Relaxed structures: Sb2Te3

In a sheet of Sb2Te3, every Sb atom was replaced by Ga, As or Bi. Each began in the structure of Sb2Te3, and the atoms and the in-plane lattice relaxed within its symmetry.

A sheet of Ga2Te3, unstable to distortion according to a learned potential, relaxed in r2SCAN (VASP):
10
Lattice="4.0234 0 0 0 11.0523 0 0 0 19.1781" pbc="T T F"
Te 1.006 2.38 7.292
Te 3.018 6.3 7.97
Te 1.006 9.866 8.157
Ga 3.018 0.788 8.408
Ga 1.006 4.646 8.507
Ga 3.018 6.407 10.671
Ga 1.006 10.264 10.77
Te 3.018 1.187 11.021
Te 1.006 4.752 11.208
Te 3.018 8.672 11.886

A sheet of Ga2Te3, unstable to distortion according to a learned potential, relaxed in PBEsol (VASP):
10
Lattice="3.9989 0 0 0 10.6012 0 0 0 19.1781" pbc="T T F"
Te 1 2.234 7.21
Te 2.999 6.158 8.007
Te 1 9.324 8.221
Ga 2.999 0.714 8.379
Ga 1 4.473 8.48
Ga 2.999 6.128 10.699
Ga 1 9.888 10.799
Te 2.999 1.277 10.957
Te 1 4.443 11.171
Te 2.999 8.367 11.968

A sheet of As2Te3, relaxed in r2SCAN (VASP):
10
Lattice="4.0168 0 0 0 10.3112 0 0 0 19.0923" pbc="T T F"
Te 1.004 1.965 6.475
As 3.013 0.603 7.711
Te 3.013 5.279 7.768
As 1.004 3.672 8.929
Te 1.004 8.495 9.063
Te 3.013 1.816 10.029
As 3.013 6.639 10.163
Te 1.004 5.032 11.324
As 1.004 9.708 11.382
Te 3.013 8.347 12.617

A sheet of Ga2Te3, held on the lattice of Sb2Te3, relaxed in r2SCAN (VASP):
10
Lattice="4.2692 0 0 0 10.7322 0 0 0 19.8535" pbc="T T F"
Te 1.067 2.265 7.591
Te 3.202 6.103 8.333
Te 1.067 9.478 8.569
Ga 3.202 0.719 8.704
Ga 1.067 4.522 8.823
Ga 3.202 6.21 11.031
Ga 1.067 10.013 11.15
Te 3.202 1.254 11.284
Te 1.067 4.629 11.521
Te 3.202 8.467 12.262

A sheet of Ga2Te3, held on the lattice of Sb2Te3, relaxed in PBEsol (VASP):
10
Lattice="4.2226 0 0 0 10.4334 0 0 0 19.8535" pbc="T T F"
Te 1.056 2.153 7.595
Te 3.167 6.058 8.366
Te 1.056 9.118 8.578
Ga 3.167 0.66 8.717
Ga 1.056 4.436 8.798
Ga 3.167 5.998 11.055
Ga 1.056 9.774 11.137
Te 3.167 1.315 11.276
Te 1.056 4.376 11.487
Te 3.167 8.281 12.259
